Trigonal Cd2Hg2SeTe3 from first principles

The starting structure is that of HgTe (F-43m), with 1/2 of the Hg replaced by Cd and 1/4 of the Te replaced by Se in one ordered arrangement.

Method
Structure relaxed by r2SCAN in our DFT code. Relaxed separately: PBE (our DFT code) and the machine-learned potential PET-OMAD-S.

Computing times, on virtual CPUs of a shared Intel Xeon (Granite Rapids) server
Method | k-points | One run
r2SCAN (our DFT code) | 6×6×6 | 96 s on 4 CPUs
r2SCAN (VASP) | 6×6×6 | not given
PBE (our DFT code) | 6×6×6 | 82 s on 2 CPUs
r2SCAN+D3(BJ) (our DFT code) | 6×6×6 | 2.3 min on 1 CPU
PET-OMAD-S | n/a | under 1 s on 1 CPU
One run is the wall time to compute the 8-atom cell from scratch, at fixed geometry with those k-points, plus any analysis of its bands, orbitals and charges, which differs between methods.

Structure
data_Cd2Hg2SeTe3
_symmetry_space_group_name_H-M 'R3m'
_symmetry_Int_Tables_number 160
_cell_length_a 4.582
_cell_length_b 4.582
_cell_length_c 44.671
_cell_angle_alpha 90
_cell_angle_beta 90
_cell_angle_gamma 120
loop_
_atom_site_label
_atom_site_fract_x
_atom_site_fract_y
_atom_site_fract_z
Se1 0 0 0.3127
Cd1 0 0 0.5013
Cd2 0 0 0.2534
Te1 0 0 0.06
Te2 0 0 0.8125
Te3 0 0 0.5646
Hg1 0 0 0.9963
Hg2 0 0 0.7491

Stability
At 0 K, PET-OMAD-S finds no imaginary vibration in a supercell of 32 atoms.

Properties
Property | r2SCAN | PBE | PET-OMAD-S
Formation energy (eV/atom) | −0.393 | −0.324 | −0.271
Volume per atom (Å³) | 33.83 | 34.95 | 32.95
Bulk modulus (GPa) | n/a | n/a | 42

It has no band gap in r2SCAN.